Relaxed structures from a DFT study of Y on Ti's site in Pb2ZrTiO6 (R3m)

They can include metastable forms and reference structures, such as a clean host or a free molecule. Learned potentials proposed many of the starting structures, and made any amorphous part.

A periodic cell (O36Pb12Ti5YZr6, charge -1), relaxed in HSE06:
60
Lattice="5.7339 -6.621 -4.7477 -2.867 8.2762 -4.7477 5.7339 6.621 4.7477" pbc="T T T"
O 4.279 2.415 -7.791
Y 2.875 1.657 -6.249
O 7.153 5.745 -5.358
O 5.809 -1.713 -5.266
O 4.522 0.697 -5.28
O 2.84 3.571 -5.284
O 1.415 5.89 -5.272
O 4.302 5.884 -5.27
Pb 2.88 -1.659 -4.703
Pb 0.014 3.333 -4.702
Pb 5.771 3.313 -4.712
Pb 2.882 8.242 -4.735
Zr 8.61 4.916 -3.899
Zr 5.755 0 -3.822
Zr 2.881 4.984 -3.826
O 8.538 6.668 -3.038
O 7.226 9.115 -3.029
O 4.224 -0.898 -2.863
O 7.281 -0.904 -2.852
O 5.768 1.759 -2.867
O 1.343 4.108 -2.858
O 4.398 4.098 -2.863
O 7.08 4.087 -2.869
O 2.861 6.763 -2.853
O 1.504 9.038 -2.87
O 4.216 9.054 -2.864
Pb 5.733 -3.235 -2.387
Pb 2.838 1.654 -2.376
Pb 8.627 1.656 -2.414
Pb 5.72 6.572 -2.378
Pb 0.097 6.65 -2.378
Ti 2.87 -1.649 -1.471
Ti 8.598 -1.648 -1.476
Ti 0.001 3.33 -1.468
Ti 5.728 3.31 -1.481
Ti 2.892 8.262 -1.476
O 2.862 0.023 -0.637
O 8.591 0.027 -0.605
O 1.446 2.47 -0.625
O 4.296 2.451 -0.619
O 7.156 2.5 -0.584
O 10.007 2.53 -0.602
O 2.864 9.916 -0.587
O 4.318 12.374 -0.593
O 5.664 4.908 -0.541
O 6.965 7.304 -0.532
O 1.505 7.408 -0.541
O 4.237 7.414 -0.535
Pb 2.85 4.987 0.018
Zr 2.916 1.683 0.862
Zr 8.56 1.678 0.862
Zr 5.714 6.614 0.92
O 2.841 3.399 1.882
O 8.615 3.424 1.871
O 4.182 5.711 1.89
O 7.229 5.712 1.886
O 5.71 8.374 1.881
O 4.399 10.714 1.876
Pb 5.738 3.338 2.346
Pb 5.739 6.642 4.701

A periodic cell (O36Pb12Ti5YZr6, charge +1), relaxed in DD-RSH-CAM:
60
Lattice="5.7339 -6.621 -4.7477 -2.867 8.2762 -4.7477 5.7339 6.621 4.7477" pbc="T T T"
O 4.245 2.471 -7.832
Y 2.983 1.718 -6.194
O 7.083 5.693 -5.333
O 4.286 5.817 -5.264
O 5.797 -1.77 -5.197
O 4.372 0.482 -5.209
O 2.543 3.555 -5.244
O 1.389 5.978 -5.173
Pb 0.117 3.3 -4.783
Pb 5.849 3.557 -4.785
Pb 3.078 -1.583 -4.737
Pb 2.841 8.207 -4.743
Zr 8.62 4.926 -3.948
Zr 2.866 4.983 -3.857
Zr 5.81 0.098 -3.807
O 7.464 7.95 -3.264
O 8.281 6.787 -3.014
O 7.026 4.087 -2.903
O 1.57 9.086 -2.855
O 4.276 -0.962 -2.828
O 7.224 -0.97 -2.813
O 5.661 1.75 -2.77
O 4.331 4.072 -2.842
O 1.239 4.183 -2.826
O 2.786 6.755 -2.813
O 4.356 8.974 -2.799
Pb 5.925 -3.054 -2.492
Pb 8.888 1.74 -2.548
Pb 3.043 1.693 -2.385
Pb 0.204 6.542 -2.376
Pb 5.541 6.679 -2.408
Ti 2.947 -1.675 -1.487
Ti 8.631 -1.56 -1.476
Ti 0.055 3.355 -1.465
Ti 5.717 3.382 -1.528
Ti 2.86 8.294 -1.461
O 2.874 0.037 -0.656
O 1.436 2.434 -0.651
O 8.521 0.019 -0.583
O 4.277 2.51 -0.605
O 6.89 7.494 -0.552
O 4.283 12.435 -0.552
O 10.075 2.396 -0.497
O 7.102 2.56 -0.469
O 5.604 4.928 -0.518
O 4.142 7.423 -0.475
O 1.418 7.461 -0.54
O 2.803 9.926 -0.498
Pb 0.313 0.216 -0.373
Pb 2.926 4.983 0.014
Zr 8.423 1.765 0.7
Zr 2.971 1.696 0.885
Zr 5.771 6.61 0.853
O 2.806 3.404 1.87
O 4.187 5.737 1.932
O 7.217 5.676 1.877
O 5.575 8.378 1.885
O 8.652 3.304 1.969
O 4.241 10.774 2.026
Pb 5.823 3.482 2.31

A periodic cell (O36Pb12Ti5YZr6, net moment 1 μB), relaxed in DD-RSH-CAM:
60
Lattice="5.7339 -6.621 -4.7477 -2.867 8.2762 -4.7477 5.7339 6.621 4.7477" pbc="T T T"
O 4.03 2.727 -7.834
Y 2.934 1.661 -6.251
O 4.699 0.72 -5.447
O 7.155 5.798 -5.375
O 4.319 5.781 -5.323
O 1.398 5.99 -5.267
O 5.792 -1.743 -5.224
O 2.604 3.545 -5.214
Pb 5.955 3.298 -4.76
Pb 0.132 3.479 -4.753
Pb 2.794 8.27 -4.746
Zr 8.68 4.92 -3.876
Zr 3.035 5.017 -3.876
Zr 5.72 -0.065 -3.826
O 8.536 6.684 -3.051
O 7.246 -0.943 -2.851
O 4.13 -0.806 -2.88
O 5.921 1.725 -2.928
O 0.177 1.833 -2.891
O 7.046 4.145 -2.899
O 1.25 4.458 -2.862
O 2.939 6.777 -2.872
O 1.3 8.818 -2.872
O 6.999 8.918 -2.919
O 4.059 9.174 -2.884
O 4.357 4.003 -2.83
Pb 5.811 -3.282 -2.436
Pb 2.795 1.631 -2.375
Pb 8.417 1.634 -2.422
Pb 5.924 6.631 -2.435
Pb 0.403 6.534 -2.264
Ti 2.876 -1.647 -1.485
Ti 8.615 -1.628 -1.511
Ti -0.076 3.289 -1.451
Ti 5.686 3.336 -1.491
Ti 2.993 8.279 -1.493
O 1.53 2.579 -0.702
O 2.728 0.039 -0.649
O 8.519 -0.001 -0.593
O 4.354 2.359 -0.598
O 7.201 2.533 -0.625
O 1.63 7.264 -0.559
O 4.375 7.543 -0.576
O 4.323 12.325 -0.583
O 10.117 2.413 -0.496
O 5.643 4.859 -0.509
O 7.106 7.15 -0.51
O 2.701 9.876 -0.542
Pb 11.365 0.013 -0.051
Pb 2.85 4.935 -0.002
Pb 8.462 4.963 0.035
Zr 2.855 1.663 0.836
Zr 8.513 1.684 0.875
Zr 5.688 6.694 0.901
O 2.871 3.397 1.842
O 8.616 3.416 1.894
O 7.125 5.639 1.879
O 4.172 5.764 1.889
O 4.355 10.654 1.954
Pb 5.741 3.495 2.312

A periodic cell (O36Pb12Ti5YZr6, charge -1), relaxed in DD-RSH-CAM:
60
Lattice="5.7339 -6.621 -4.7477 -2.867 8.2762 -4.7477 5.7339 6.621 4.7477" pbc="T T T"
O 4.277 2.426 -7.792
Y 2.873 1.658 -6.244
O 7.146 5.744 -5.363
O 5.806 -1.714 -5.284
O 4.522 0.698 -5.275
O 2.851 3.575 -5.282
O 1.409 5.888 -5.282
O 4.305 5.894 -5.283
Pb 2.881 -1.663 -4.688
Pb 0.016 3.336 -4.682
Pb 5.761 3.318 -4.696
Pb 2.879 8.247 -4.714
Zr 8.614 4.928 -3.891
Zr 5.751 0 -3.82
Zr 2.881 4.977 -3.825
O 8.553 6.667 -3.037
O 7.213 9.107 -3.029
O 4.226 -0.901 -2.864
O 7.281 -0.909 -2.86
O 5.769 1.76 -2.875
O 1.342 4.105 -2.866
O 4.4 4.098 -2.864
O 7.076 4.081 -2.888
O 2.864 6.766 -2.862
O 1.509 9.041 -2.875
O 4.212 9.058 -2.869
Pb 5.735 -3.22 -2.354
Pb 2.835 1.648 -2.359
Pb 8.628 1.659 -2.385
Pb 0.096 6.637 -2.344
Pb 5.714 6.575 -2.348
Ti 2.869 -1.651 -1.477
Ti 8.6 -1.642 -1.487
Ti 0.004 3.326 -1.471
Ti 5.732 3.306 -1.486
Ti 2.891 8.259 -1.478
O 2.86 0.018 -0.642
O 8.597 0.028 -0.616
O 4.302 2.445 -0.627
O 1.448 2.47 -0.632
O 7.158 2.505 -0.594
O 10.019 2.524 -0.607
O 5.668 4.901 -0.556
O 1.497 7.417 -0.555
O 2.856 9.92 -0.595
O 4.315 12.37 -0.609
O 6.963 7.299 -0.529
O 4.247 7.422 -0.548
Pb -0.002 0.018 -0.021
Pb 2.849 4.998 0.034
Zr 2.917 1.681 0.867
Zr 8.556 1.675 0.861
Zr 5.719 6.61 0.923
O 2.844 3.401 1.872
O 8.609 3.426 1.859
O 4.185 5.708 1.884
O 7.235 5.713 1.882
O 5.716 8.372 1.875
O 4.399 10.701 1.863
Pb 5.726 3.341 2.358
